Relaxed structures: CdZn4S3Te2

Biaxial strain was applied to CdZn4S3Te2 in the (11-20) plane. Positive strain is tensile. Indices refer to the conventional cell of the ordered crystal (R3m). The atoms and the rest of the lattice relaxed, so that the only stress is the imposed one.

CdZn4S3Te2 (R3m), relaxed in HSE06:
{"group": "R3m", "cell": {"a": 4.108, "c": 50.427}, "sites": [["Cd", "3a", 0, 0, 0.7312], ["S", "3a", 0, 0, 0.0467], ["S", "3a", 0, 0, 0.5211], ["S", "3a", 0, 0, 0.9141], ["Te", "3a", 0, 0, 0.3133], ["Te", "3a", 0, 0, 0.7871], ["Zn", "3a", 0, 0, 0.0005], ["Zn", "3a", 0, 0, 0.2606], ["Zn", "3a", 0, 0, 0.4747], ["Zn", "3a", 0, 0, 0.8675]]}

CdZn4S3Te2 (R3m), relaxed in PBEsol:
{"group": "R3m", "cell": {"a": 4.055, "c": 49.851}, "sites": [["Cd", "3a", 0, 0, 0.7313], ["S", "3a", 0, 0, 0.0465], ["S", "3a", 0, 0, 0.5212], ["S", "3a", 0, 0, 0.9141], ["Te", "3a", 0, 0, 0.3131], ["Te", "3a", 0, 0, 0.7872], ["Zn", "3a", 0, 0, 0.0005], ["Zn", "3a", 0, 0, 0.2604], ["Zn", "3a", 0, 0, 0.4749], ["Zn", "3a", 0, 0, 0.8675]]}

CdZn4S3Te2 (R3m), relaxed in r2SCAN:
{"group": "R3m", "cell": {"a": 4.088, "c": 50.205}, "sites": [["Cd", "3a", 0, 0, 0.2687], ["S", "3a", 0, 0, 0.086], ["S", "3a", 0, 0, 0.4788], ["S", "3a", 0, 0, 0.9536], ["Te", "3a", 0, 0, 0.2127], ["Te", "3a", 0, 0, 0.6869], ["Zn", "3a", 0, 0, 0.1324], ["Zn", "3a", 0, 0, 0.5251], ["Zn", "3a", 0, 0, 0.7395], ["Zn", "3a", 0, 0, 0.9997]]}

CdZn4S3Te2 (R3m), relaxed in HISS:
{"group": "R3m", "cell": {"a": 4.082, "c": 50.146}, "sites": [["Cd", "3a", 0, 0, 0.7312], ["S", "3a", 0, 0, 0.0466], ["S", "3a", 0, 0, 0.5211], ["S", "3a", 0, 0, 0.9141], ["Te", "3a", 0, 0, 0.3133], ["Te", "3a", 0, 0, 0.7871], ["Zn", "3a", 0, 0, 0.0005], ["Zn", "3a", 0, 0, 0.2606], ["Zn", "3a", 0, 0, 0.4747], ["Zn", "3a", 0, 0, 0.8675]]}

CdZn4S3Te2 (R3m), -1.5% biaxial strain in the (11-20) plane, relaxed in HSE06:
{"group": "Cm", "cell": {"a": 7.008, "b": 4.162, "c": 16.721, "beta": 98.03}, "sites": [["Cd", "2a", 0.2699, 0, 0.807], ["S", "2a", 0.0863, 0, 0.2572], ["S", "2a", 0.4493, 0.5, 0.8593], ["S", "2a", 0.4857, 0, 0.4359], ["Te", "2a", 0.1773, 0.5, 0.06], ["Te", "2a", 0.2136, 0, 0.6384], ["Zn", "2a", 0.0305, 0.5, 0.5763], ["Zn", "2a", 0.1378, 0, 0.3981], ["Zn", "2a", 0.2384, 0.5, 0.2189], ["Zn", "2a", 0.4946, 0.5, 0.9989]]}

CdZn4S3Te2 (R3m), -1.5% biaxial strain in the (11-20) plane, relaxed in PBEsol:
{"group": "Cm", "cell": {"a": 6.918, "b": 4.112, "c": 16.529, "beta": 98.02}, "sites": [["Cd", "2a", 0.27, 0, 0.8067], ["S", "2a", 0.0864, 0, 0.2571], ["S", "2a", 0.4494, 0.5, 0.8598], ["S", "2a", 0.486, 0, 0.4353], ["Te", "2a", 0.1769, 0.5, 0.0606], ["Te", "2a", 0.2134, 0, 0.6381], ["Zn", "2a", 0.0304, 0.5, 0.5756], ["Zn", "2a", 0.138, 0, 0.3982], ["Zn", "2a", 0.2384, 0.5, 0.2195], ["Zn", "2a", 0.4943, 0.5, 0.9991]]}

CdZn4S3Te2 (R3m), -1.5% biaxial strain in the (11-20) plane, relaxed in r2SCAN:
{"group": "Cm", "cell": {"a": 6.975, "b": 4.144, "c": 16.648, "beta": 98.03}, "sites": [["Cd", "2a", 0.27, 0, 0.8068], ["S", "2a", 0.0863, 0, 0.2573], ["S", "2a", 0.4497, 0.5, 0.8602], ["S", "2a", 0.4859, 0, 0.4355], ["Te", "2a", 0.1771, 0.5, 0.0604], ["Te", "2a", 0.2133, 0, 0.6377], ["Zn", "2a", 0.0303, 0.5, 0.5756], ["Zn", "2a", 0.138, 0, 0.3979], ["Zn", "2a", 0.2383, 0.5, 0.2192], ["Zn", "2a", 0.4945, 0.5, 0.9995]]}

CdZn4S3Te2 (R3m), -1.5% biaxial strain in the (11-20) plane, relaxed in HISS:
{"group": "Cm", "cell": {"a": 6.964, "b": 4.136, "c": 16.627, "beta": 98.02}, "sites": [["Cd", "2a", 0.2699, 0, 0.807], ["S", "2a", 0.0861, 0, 0.2572], ["S", "2a", 0.4494, 0.5, 0.8594], ["S", "2a", 0.4855, 0, 0.436], ["Te", "2a", 0.1776, 0.5, 0.06], ["Te", "2a", 0.2137, 0, 0.6384], ["Zn", "2a", 0.0306, 0.5, 0.5762], ["Zn", "2a", 0.1375, 0, 0.3979], ["Zn", "2a", 0.2382, 0.5, 0.2188], ["Zn", "2a", 0.4949, 0.5, 0.999]]}

CdZn4S3Te2 (R3m), -0.75% biaxial strain in the (11-20) plane, relaxed in HSE06:
{"group": "Cm", "cell": {"a": 7.061, "b": 4.134, "c": 16.848, "beta": 98.03}, "sites": [["Cd", "2a", 0.2693, 0, 0.8067], ["S", "2a", 0.0861, 0, 0.2575], ["S", "2a", 0.4514, 0.5, 0.8596], ["S", "2a", 0.482, 0, 0.4364], ["Te", "2a", 0.1824, 0.5, 0.0601], ["Te", "2a", 0.2132, 0, 0.6386], ["Zn", "2a", 0.0277, 0.5, 0.5761], ["Zn", "2a", 0.135, 0, 0.3978], ["Zn", "2a", 0.2389, 0.5, 0.2185], ["Zn", "2a", 0.4974, 0.5, 0.9987]]}

CdZn4S3Te2 (R3m), -0.75% biaxial strain in the (11-20) plane, relaxed in PBEsol:
{"group": "Cm", "cell": {"a": 6.971, "b": 4.083, "c": 16.655, "beta": 98.02}, "sites": [["Cd", "2a", 0.2697, 0, 0.8064], ["S", "2a", 0.086, 0, 0.2575], ["S", "2a", 0.4519, 0.5, 0.8601], ["S", "2a", 0.4818, 0, 0.4358], ["Te", "2a", 0.1828, 0.5, 0.0607], ["Te", "2a", 0.2126, 0, 0.6383], ["Zn", "2a", 0.0271, 0.5, 0.5754], ["Zn", "2a", 0.1347, 0, 0.3979], ["Zn", "2a", 0.2389, 0.5, 0.2191], ["Zn", "2a", 0.4977, 0.5, 0.9989]]}

CdZn4S3Te2 (R3m), -0.75% biaxial strain in the (11-20) plane, relaxed in r2SCAN:
{"group": "Cm", "cell": {"a": 7.028, "b": 4.115, "c": 16.775, "beta": 98.03}, "sites": [["Cd", "2a", 0.2694, 0, 0.8064], ["S", "2a", 0.086, 0, 0.2576], ["S", "2a", 0.4518, 0.5, 0.8606], ["S", "2a", 0.482, 0, 0.436], ["Te", "2a", 0.1825, 0.5, 0.0605], ["Te", "2a", 0.2129, 0, 0.6379], ["Zn", "2a", 0.0274, 0.5, 0.5755], ["Zn", "2a", 0.1349, 0, 0.3976], ["Zn", "2a", 0.2389, 0.5, 0.2188], ["Zn", "2a", 0.4975, 0.5, 0.9992]]}

CdZn4S3Te2 (R3m), -0.75% biaxial strain in the (11-20) plane, relaxed in HISS:
{"group": "Cm", "cell": {"a": 7.017, "b": 4.108, "c": 16.754, "beta": 98.02}, "sites": [["Cd", "2a", 0.2694, 0, 0.8067], ["S", "2a", 0.086, 0, 0.2575], ["S", "2a", 0.4515, 0.5, 0.8598], ["S", "2a", 0.482, 0, 0.4364], ["Te", "2a", 0.1824, 0.5, 0.0601], ["Te", "2a", 0.2132, 0, 0.6386], ["Zn", "2a", 0.0278, 0.5, 0.5761], ["Zn", "2a", 0.1348, 0, 0.3976], ["Zn", "2a", 0.2388, 0.5, 0.2184], ["Zn", "2a", 0.4974, 0.5, 0.9987]]}

CdZn4S3Te2 (R3m), +0.75% biaxial strain in the (11-20) plane, relaxed in HSE06:
{"group": "Cm", "cell": {"a": 7.168, "b": 4.083, "c": 17.103, "beta": 98.03}, "sites": [["Cd", "2a", 0.2683, 0, 0.8062], ["S", "2a", 0.0858, 0, 0.2581], ["S", "2a", 0.455, 0.5, 0.8602], ["S", "2a", 0.4763, 0, 0.4372], ["Te", "2a", 0.1905, 0.5, 0.0603], ["Te", "2a", 0.2128, 0, 0.6389], ["Zn", "2a", 0.0013, 0, 0.9982], ["Zn", "2a", 0.0233, 0.5, 0.5759], ["Zn", "2a", 0.1303, 0, 0.3972], ["Zn", "2a", 0.2397, 0.5, 0.2178]]}

CdZn4S3Te2 (R3m), +0.75% biaxial strain in the (11-20) plane, relaxed in PBEsol:
{"group": "Cm", "cell": {"a": 7.076, "b": 4.03, "c": 16.907, "beta": 98.02}, "sites": [["Cd", "2a", 0.2679, 0, 0.8058], ["S", "2a", 0.0859, 0, 0.258], ["S", "2a", 0.4551, 0.5, 0.8608], ["S", "2a", 0.4761, 0, 0.4367], ["Te", "2a", 0.1906, 0.5, 0.0609], ["Te", "2a", 0.2129, 0, 0.6386], ["Zn", "2a", 0.001, 0, 0.9984], ["Zn", "2a", 0.0232, 0.5, 0.5752], ["Zn", "2a", 0.1305, 0, 0.3973], ["Zn", "2a", 0.2401, 0.5, 0.2183]]}

CdZn4S3Te2 (R3m), +0.75% biaxial strain in the (11-20) plane, relaxed in r2SCAN:
{"group": "Cm", "cell": {"a": 7.134, "b": 4.063, "c": 17.028, "beta": 98.03}, "sites": [["Cd", "2a", 0.2319, 0.5, 0.1941], ["S", "2a", 0.024, 0.5, 0.5632], ["S", "2a", 0.0447, 0, 0.1388], ["S", "2a", 0.4141, 0.5, 0.7419], ["Te", "2a", 0.2874, 0.5, 0.3618], ["Te", "2a", 0.3092, 0, 0.9393], ["Zn", "2a", 0.2602, 0, 0.782], ["Zn", "2a", 0.3698, 0.5, 0.603], ["Zn", "2a", 0.477, 0, 0.4248], ["Zn", "2a", 0.4984, 0.5, 0.0012]]}

CdZn4S3Te2 (R3m), +0.75% biaxial strain in the (11-20) plane, relaxed in HISS:
{"group": "Cm", "cell": {"a": 7.123, "b": 4.057, "c": 17.007, "beta": 98.02}, "sites": [["Cd", "2a", 0.2317, 0.5, 0.1938], ["S", "2a", 0.0237, 0.5, 0.5628], ["S", "2a", 0.0449, 0, 0.1397], ["S", "2a", 0.4141, 0.5, 0.7419], ["Te", "2a", 0.2873, 0.5, 0.3611], ["Te", "2a", 0.3095, 0, 0.9397], ["Zn", "2a", 0.2603, 0, 0.7823], ["Zn", "2a", 0.3697, 0.5, 0.6029], ["Zn", "2a", 0.4769, 0, 0.4242], ["Zn", "2a", 0.4987, 0.5, 0.0017]]}

CdZn4S3Te2 (R3m), +1.5% biaxial strain in the (11-20) plane, relaxed in HSE06:
{"group": "Cm", "cell": {"a": 7.221, "b": 4.06, "c": 17.23, "beta": 98.03}, "sites": [["Cd", "2a", 0.2321, 0.5, 0.194], ["S", "2a", 0.0259, 0.5, 0.5624], ["S", "2a", 0.0434, 0, 0.1396], ["S", "2a", 0.4143, 0.5, 0.7417], ["Te", "2a", 0.2871, 0.5, 0.361], ["Te", "2a", 0.3061, 0, 0.9396], ["Zn", "2a", 0.2602, 0, 0.7825], ["Zn", "2a", 0.3717, 0.5, 0.603], ["Zn", "2a", 0.4785, 0, 0.4242], ["Zn", "2a", 0.4973, 0.5, 0.002]]}

CdZn4S3Te2 (R3m), +1.5% biaxial strain in the (11-20) plane, relaxed in PBEsol:
{"group": "Cm", "cell": {"a": 7.129, "b": 4.006, "c": 17.033, "beta": 98.02}, "sites": [["Cd", "2a", 0.2325, 0.5, 0.1944], ["S", "2a", 0.0266, 0.5, 0.5629], ["S", "2a", 0.0431, 0, 0.139], ["S", "2a", 0.4144, 0.5, 0.7417], ["Te", "2a", 0.2873, 0.5, 0.3612], ["Te", "2a", 0.3055, 0, 0.9391], ["Zn", "2a", 0.2597, 0, 0.7821], ["Zn", "2a", 0.3717, 0.5, 0.603], ["Zn", "2a", 0.479, 0, 0.4249], ["Zn", "2a", 0.497, 0.5, 0.0018]]}

CdZn4S3Te2 (R3m), +1.5% biaxial strain in the (11-20) plane, relaxed in r2SCAN:
{"group": "Cm", "cell": {"a": 7.187, "b": 4.04, "c": 17.155, "beta": 98.03}, "sites": [["Cd", "2a", 0.2675, 0, 0.8057], ["S", "2a", 0.0858, 0, 0.2584], ["S", "2a", 0.4569, 0.5, 0.8615], ["S", "2a", 0.4737, 0, 0.4372], ["Te", "2a", 0.1943, 0.5, 0.0608], ["Te", "2a", 0.2127, 0, 0.6383], ["Zn", "2a", 0.0032, 0, 0.9986], ["Zn", "2a", 0.0212, 0.5, 0.5751], ["Zn", "2a", 0.1281, 0, 0.3968], ["Zn", "2a", 0.24, 0.5, 0.2177]]}

CdZn4S3Te2 (R3m), +1.5% biaxial strain in the (11-20) plane, relaxed in HISS:
{"group": "Cm", "cell": {"a": 7.176, "b": 4.034, "c": 17.134, "beta": 98.02}, "sites": [["Cd", "2a", 0.2677, 0, 0.806], ["S", "2a", 0.0859, 0, 0.2583], ["S", "2a", 0.4565, 0.5, 0.8606], ["S", "2a", 0.4742, 0, 0.4376], ["Te", "2a", 0.1939, 0.5, 0.0604], ["Te", "2a", 0.2128, 0, 0.639], ["Zn", "2a", 0.0027, 0, 0.9981], ["Zn", "2a", 0.0214, 0.5, 0.5757], ["Zn", "2a", 0.1284, 0, 0.3969], ["Zn", "2a", 0.2399, 0.5, 0.2174]]}

CdZn4S3Te2 (R3m), +1.5% biaxial strain in the (11-20) plane, other dimensions held, relaxed in HSE06:
{"group": "Cm", "cell": {"a": 7.221, "b": 4.108, "c": 17.23, "beta": 98.03}, "sites": [["Cd", "2a", 0.2683, 0, 0.8063], ["S", "2a", 0.0859, 0, 0.2582], ["S", "2a", 0.4551, 0.5, 0.8602], ["S", "2a", 0.4764, 0, 0.4376], ["Te", "2a", 0.1906, 0.5, 0.06], ["Te", "2a", 0.213, 0, 0.6389], ["Zn", "2a", 0.0013, 0, 0.9982], ["Zn", "2a", 0.0234, 0.5, 0.5761], ["Zn", "2a", 0.13, 0, 0.3971], ["Zn", "2a", 0.2393, 0.5, 0.2175]]}

CdZn4S3Te2 (R3m), +1.5% biaxial strain in the (11-20) plane, other dimensions held, relaxed in PBEsol:
{"group": "Cm", "cell": {"a": 7.129, "b": 4.055, "c": 17.033, "beta": 98.02}, "sites": [["Cd", "2a", 0.232, 0.5, 0.194], ["S", "2a", 0.0238, 0.5, 0.5629], ["S", "2a", 0.0448, 0, 0.1392], ["S", "2a", 0.4141, 0.5, 0.7418], ["Te", "2a", 0.287, 0.5, 0.3614], ["Te", "2a", 0.3093, 0, 0.9395], ["Zn", "2a", 0.2602, 0, 0.7821], ["Zn", "2a", 0.3698, 0.5, 0.6029], ["Zn", "2a", 0.4768, 0, 0.4245], ["Zn", "2a", 0.4988, 0.5, 0.0017]]}

CdZn4S3Te2 (R3m), +1.5% biaxial strain in the (11-20) plane, other dimensions held, relaxed in r2SCAN:
{"group": "Cm", "cell": {"a": 7.187, "b": 4.088, "c": 17.155, "beta": 98.03}, "sites": [["Cd", "2a", 0.2681, 0, 0.8061], ["S", "2a", 0.0859, 0, 0.2583], ["S", "2a", 0.4555, 0.5, 0.8612], ["S", "2a", 0.4761, 0, 0.4371], ["Te", "2a", 0.1909, 0.5, 0.0604], ["Te", "2a", 0.2127, 0, 0.6381], ["Zn", "2a", 0.0016, 0, 0.9987], ["Zn", "2a", 0.0231, 0.5, 0.5754], ["Zn", "2a", 0.1298, 0, 0.3969], ["Zn", "2a", 0.2395, 0.5, 0.2177]]}

CdZn4S3Te2 (R3m), +1.5% biaxial strain in the (11-20) plane, other dimensions held, relaxed in HISS:
{"group": "Cm", "cell": {"a": 7.176, "b": 4.082, "c": 17.134, "beta": 98.02}, "sites": [["Cd", "2a", 0.2316, 0.5, 0.1936], ["S", "2a", 0.0236, 0.5, 0.5624], ["S", "2a", 0.0448, 0, 0.1396], ["S", "2a", 0.414, 0.5, 0.7418], ["Te", "2a", 0.2872, 0.5, 0.3612], ["Te", "2a", 0.3094, 0, 0.94], ["Zn", "2a", 0.2606, 0, 0.7826], ["Zn", "2a", 0.37, 0.5, 0.6031], ["Zn", "2a", 0.4768, 0, 0.424], ["Zn", "2a", 0.4987, 0.5, 0.0018]]}
